CaYAgGe (C2/m)

The starting structure is that of CaAg (Cmcm), with 1/2 of the Ag replaced by Ge and 1/2 of the Ca replaced by Y in one ordered arrangement.

How was it computed?
The geometry is from PBE (GPAW, 500 eV cutoff) under symmetry constraints. Values from the machine-learned potential MACE-MPA-0 follow a separate relaxation.

Computing times, on virtual CPUs of a shared server
Method | k-points | One run
PBE (GPAW) | 10×10×4 | 3.3 min on 8 CPUs
MACE-MPA-0 | n/a | under 1 s on 1 CPU
One run is the wall time to compute the 8-atom cell from scratch, at fixed geometry with those k-points, plus any analysis of its bands, orbitals and charges, which differs between methods.

The density of states is a broadened average over interpolated bands, and can be 20% or more from the value at the Fermi level itself. The k-mesh alone can make changes of about 3% in the density of states, so its trend here is hardly resolved.

Where are the atoms?
The crystal is monoclinic (C2/m). Its primitive cell in fractional coordinates:
a, b, c = 5.906, 5.906, 8.715 Å; α, β, γ = 92.2°, 92.2°, 41.55°
Ca 0.8606 0.8606 0.6135
Ca 0.1394 0.1394 0.3865
Ge 0.5733 0.5733 0.6281
Ge 0.4267 0.4267 0.3719
Y 0.1378 0.1378 0.866
Y 0.8622 0.8622 0.134
Ag 0.4171 0.4171 0.8736
Ag 0.5829 0.5829 0.1264

What is known of its stability?
At 0 K, MACE-MPA-0 finds no imaginary vibration in a supercell of 64 atoms.

What does the calculation predict?
Method | Formation energy (eV/atom) | Volume per atom (Å³) | Bulk modulus (GPa) | Density of states at E_F (states/eV per atom)
PBE | −0.497 | 25.18 | n/a | 0.63
MACE-MPA-0 | −0.505 | 25.10 | 52 | n/a

It has no band gap in PBE.